Relaxed structures: MnFe3Co3Pt

In MnFe3Co3Pt, one Mn atom in 4 was replaced by Ni, Cu or Ag. All runs used one cell of 32 atoms, in which the atoms and the lattice relaxed.

Ni substituting for Mn in MnFe3Co3Pt (P4mm), 1 in 4, spin-polarized, not the ground state, relaxed in PBEsol:
{"group": "I4mm", "cell": {"a": 7.137, "c": 14.522}, "sites": [["Co", "8c", 0.25, 0.25, 0.2535], ["Co", "8d", 0, 0.2447, 0.8686], ["Co", "8d", 0, 0.2497, 0.3672], ["Fe", "2a", 0, 0, 0.2566], ["Fe", "2a", 0, 0, 0.7548], ["Fe", "4b", 0, 0.5, 0.2565], ["Fe", "8d", 0, 0.2476, 0.1307], ["Fe", "8d", 0, 0.2519, 0.6324], ["Mn", "2a", 0, 0, 0.492], ["Mn", "4b", 0, 0.5, 0.4907], ["Ni", "2a", 0, 0, 0.9993], ["Pt", "8c", 0.2492, 0.2492, 0.9982]]}

Cu substituting for Mn in MnFe3Co3Pt (P4mm), 1 in 4, spin-polarized, not the ground state, relaxed in PBEsol:
{"group": "I4mm", "cell": {"a": 7.139, "c": 14.551}, "sites": [["Co", "8c", 0.2496, 0.2496, 0.7535], ["Co", "8d", 0, 0.2469, 0.3678], ["Co", "8d", 0, 0.249, 0.8671], ["Cu", "2a", 0, 0, 0.4991], ["Fe", "2a", 0, 0, 0.2555], ["Fe", "2a", 0, 0, 0.7558], ["Fe", "4b", 0, 0.5, 0.2571], ["Fe", "8d", 0, 0.2499, 0.6312], ["Fe", "8d", 0, 0.2513, 0.1327], ["Mn", "2a", 0, 0, 0.9916], ["Mn", "4b", 0, 0.5, 0.4901], ["Pt", "8c", 0.2499, 0.2499, 0.9985]]}

Ag substituting for Mn in MnFe3Co3Pt (P4mm), 1 in 4, spin-polarized, not the ground state, relaxed in PBEsol:
{"group": "I4mm", "cell": {"a": 7.213, "c": 14.484}, "sites": [["Ag", "2a", 0, 0, 0.5005], ["Co", "8c", 0.2499, 0.2499, 0.2538], ["Co", "8d", 0, 0.2475, 0.865], ["Co", "8d", 0, 0.2514, 0.3666], ["Fe", "2a", 0, 0, 0.2581], ["Fe", "2a", 0, 0, 0.7531], ["Fe", "4b", 0, 0.5, 0.2573], ["Fe", "8d", 0, 0.2478, 0.134], ["Fe", "8d", 0, 0.2562, 0.6329], ["Mn", "2a", 0, 0, 0.9897], ["Mn", "4b", 0, 0.5, 0.4902], ["Pt", "8c", 0.243, 0.243, 0.9986]]}
